CuPd6AuSn4 (P-3m1)

The starting structure is that of Pd3AuSn2 (P-3m1), with 1/2 of the Au replaced by Cu in one ordered arrangement.

How was it computed?
The geometry is from r2SCAN (our DFT code, 500 eV cutoff) under symmetry constraints. Single-point runs followed with the hybrid HSE06 (our DFT code). Values from PBEsol (our DFT code) and the machine-learned potential MACE-MPA-0 follow a separate relaxation.

Computing times, on virtual CPUs of a shared AMD EPYC server
Method | k-points | One run
r2SCAN (our DFT code) | 8×8×3 | 80 s on 1 CPU
r2SCAN (VASP) | 8×8×3 | not given
PBEsol (our DFT code) | 8×8×3 | 43 s on 1 CPU
HSE06 (our DFT code) | 8×8×3 | 2 min on 8 CPUs
HSEsol (our DFT code) | 8×8×3 | 2 min on 8 CPUs
MACE-MPA-0 | n/a | under 1 s on 1 CPU
One run is the wall time to compute the 12-atom cell from scratch, at fixed geometry with those k-points, plus any analysis of its bands, orbitals and charges, which differs between methods.

HSE06 tends to make a metal's bands too wide and its moments too large, so a GGA is often nearer to measurement. The density of states is a broadened average over interpolated bands, and can be 20% or more from the value at the Fermi level itself.

Where are the atoms?
The crystal is trigonal (P-3m1). Its primitive cell in fractional coordinates:
a, b, c = 4.547, 4.547, 11.311 Å; α, β, γ = 90°, 90°, 120°
Cu 0 0 0.5
Pd 0.6667 0.3333 0.1144
Pd 0.3333 0.6667 0.8856
Pd 0 0 0.7395
Pd 0.6667 0.3333 0.6061
Pd 0.3333 0.6667 0.3939
Pd 0 0 0.2605
Sn 0.6667 0.3333 0.8554
Sn 0.3333 0.6667 0.1446
Sn 0.6667 0.3333 0.3634
Sn 0.3333 0.6667 0.6366
Au 0 0 0

What does the calculation predict?
Method | Formation energy (eV/atom) | Volume per atom (Å³) | Density of states within 0.4 eV of E_F (states/eV per atom) | Highest phonon at Γ (cm⁻¹)
r2SCAN | −0.381 | 16.87 | 0.32 | n/a
HSE06 | n/a | n/a | 0.26 | n/a
PBEsol | −0.432 | 16.53 | 0.36 | 189
MACE-MPA-0 | −0.407 | 17.34 | n/a | 157

It has no band gap in r2SCAN. It has none in HSE06 or HSEsol either.

What is known of its stability?
At 0 K, PBEsol finds a vibration that is very soft or unstable.